Computed properties of Ge2Sn2Se3Te (Amm2)

Ge2Sn2Se3Te was modelled from Pb2Sn2S3Te (Amm2; itself made from PbS by substitution) by replacing S by Se, then replacing Pb by Ge.

Method
Structure relaxed by r2SCAN+rVV10 in our DFT code. Also run on that structure: the hybrid HSE06 (our DFT code) and the hybrid HISS+SOC (our DFT code). Relaxed separately: rVV10 (our DFT code).

Computing times, on virtual CPUs of a shared AMD EPYC server
Method | k-points | One run
r2SCAN+rVV10 (our DFT code) | 4×9×9 | 77 s on 2 CPUs
r2SCAN+rVV10 (VASP) | 4×9×9 | not given
rVV10 (our DFT code) | 4×9×9 | 1.9 min on 1 CPU
HISS+SOC (our DFT code) | 2×5×5 | 2.7 min on 8 CPUs
HSE06 (our DFT code) | 4×9×9 | 71 s on 12 CPUs
One run is the wall time to compute the 8-atom cell from scratch, at fixed geometry with those k-points, plus any analysis of its bands, orbitals and charges, which differs between methods.

A machine-learned potential finds that this structure, once disturbed, distorts and gains at least 27 meV per atom. HISS is a doubly range-separated hybrid on PBE, with exact exchange only at middle range.

Properties
Band gap (eV): r2SCAN+rVV10 gives 0.31, HSE06 gives 0.52, rVV10 gives 0.37, HISS+SOC gives 0.55
Formation energy (eV/atom): r2SCAN+rVV10 gives −0.211, rVV10 gives −0.256
Volume per atom (Å³): r2SCAN+rVV10 gives 25.93, rVV10 gives 27.69
Harmonic-mean electron mass (m_e): r2SCAN+rVV10 gives 0.232, HSE06 gives 0.228, rVV10 gives 0.259
Harmonic-mean hole mass (m_e): r2SCAN+rVV10 gives 0.14, HSE06 gives 0.15, rVV10 gives 0.14

In r2SCAN+rVV10 the gap is indirect; the conduction edge is mainly Sn p and Ge p.

Structure
The crystal is orthorhombic, Amm2 (No. 38), with a = 8.427 Å, b = 4.223 Å, c = 11.660 Å. Its sites are Se 2b (1/2, 0, 0.3443), 4c (0.251, 0, 0.6393); Sn 4c (0.264, 0, 0.8728); Te 2a (0, 0, 0.3640); Ge 2b (1/2, 0, 0.1325), 2a (0, 0, 0.1351). Sn has 3 Se at 2.72 to 2.92 and 2 Te at 3.07 Å.